Relaxed structures: Zn3P2

In Zn3P2, every Zn atom was replaced by Mg or Cd. Each began in the structure of Zn3P2, and the atoms and the lattice relaxed within its symmetry.

Cd3P2 (Ia-3), relaxed in PBE (GPAW):
{"group": "Ia-3", "cell": {"a": 12.464}, "sites": [["Cd", "48e", 0.1035, 0.1477, 0.6199], ["P", "8a", 0, 0, 0], ["P", "24d", 0, 0.25, 0.265]]}
